Relaxed structures: AlP

Shear strain was applied to AlP between [110] and [001]. The strain is the decrease of the right angle between them, in hundredths of a radian. Only the atoms relaxed in the strained cells.

AlP (F-43m), relaxed in TM (VASP):
{"group": "F-43m", "cell": {"a": 5.451}, "sites": [["Al", "4a", 0, 0, 0], ["P", "4d", 0.25, 0.25, 0.75]]}

AlP (F-43m), +1.5% shear strain between [110] and [001], relaxed in r2SCAN (our DFT code):
{"group": "Cm", "cell": {"a": 6.662, "b": 3.874, "c": 3.874, "beta": 124.69}, "sites": [["Al", "2a", 0.5, 0.5, 0.0015], ["P", "2a", 0.25, 0, 0.7485]]}

AlP (F-43m), +1.5% shear strain between [110] and [001], relaxed in TM (VASP):
{"group": "Cm", "cell": {"a": 6.629, "b": 3.855, "c": 3.855, "beta": 124.69}, "sites": [["Al", "2a", 0.5, 0.5, 0.0017], ["P", "2a", 0.25, 0, 0.7483]]}

AlP (F-43m), +1.5% shear strain between [110] and [001], relaxed in r2SCAN+D3(BJ)-ATM (our DFT code):
{"group": "Cm", "cell": {"a": 6.641, "b": 3.861, "c": 3.861, "beta": 124.69}, "sites": [["Al", "2a", 0.5, 0.5, 0.0016], ["P", "2a", 0.25, 0, 0.7484]]}

AlP (F-43m), +3% shear strain between [110] and [001], relaxed in r2SCAN (our DFT code):
{"group": "Cm", "cell": {"a": 6.615, "b": 3.874, "c": 3.874, "beta": 124.11}, "sites": [["Al", "2a", 0.4999, 0.5, 0.003], ["P", "2a", 0.2501, 0, 0.747]]}

AlP (F-43m), +3% shear strain between [110] and [001], relaxed in PBEsol (VASP):
{"group": "Cm", "cell": {"a": 6.606, "b": 3.869, "c": 3.869, "beta": 124.11}, "sites": [["Al", "2a", 0.4999, 0.5, 0.0032], ["P", "2a", 0.2501, 0, 0.7468]]}

AlP (F-43m), +3% shear strain between [110] and [001], relaxed in TM (VASP):
{"group": "Cm", "cell": {"a": 6.582, "b": 3.855, "c": 3.855, "beta": 124.11}, "sites": [["Al", "2a", 0.4999, 0.5, 0.0033], ["P", "2a", 0.2501, 0, 0.7467]]}

AlP (F-43m), +3% shear strain between [110] and [001], relaxed in r2SCAN+D3(BJ)-ATM (our DFT code):
{"group": "Cm", "cell": {"a": 6.593, "b": 3.861, "c": 3.862, "beta": 124.11}, "sites": [["Al", "2a", 0.4999, 0.5, 0.0031], ["P", "2a", 0.2501, 0, 0.7469]]}

AlP (F-43m), +4.5% shear strain between [110] and [001], relaxed in r2SCAN (our DFT code):
{"group": "Cm", "cell": {"a": 6.568, "b": 3.874, "c": 3.875, "beta": 123.54}, "sites": [["Al", "2a", 0.4998, 0.5, 0.0044], ["P", "2a", 0.2502, 0, 0.7456]]}

AlP (F-43m), +4.5% shear strain between [110] and [001], relaxed in PBEsol (VASP):
{"group": "Cm", "cell": {"a": 6.559, "b": 3.869, "c": 3.87, "beta": 123.54}, "sites": [["Al", "2a", 0.4998, 0.5, 0.0047], ["P", "2a", 0.2502, 0, 0.7453]]}

AlP (F-43m), +4.5% shear strain between [110] and [001], relaxed in TM (VASP):
{"group": "Cm", "cell": {"a": 6.535, "b": 3.855, "c": 3.856, "beta": 123.54}, "sites": [["Al", "2a", 0.4998, 0.5, 0.0048], ["P", "2a", 0.2502, 0, 0.7452]]}

AlP (F-43m), +4.5% shear strain between [110] and [001], relaxed in r2SCAN+D3(BJ)-ATM (our DFT code):
{"group": "Cm", "cell": {"a": 6.546, "b": 3.861, "c": 3.862, "beta": 123.54}, "sites": [["Al", "2a", 0.4998, 0.5, 0.0045], ["P", "2a", 0.2502, 0, 0.7455]]}
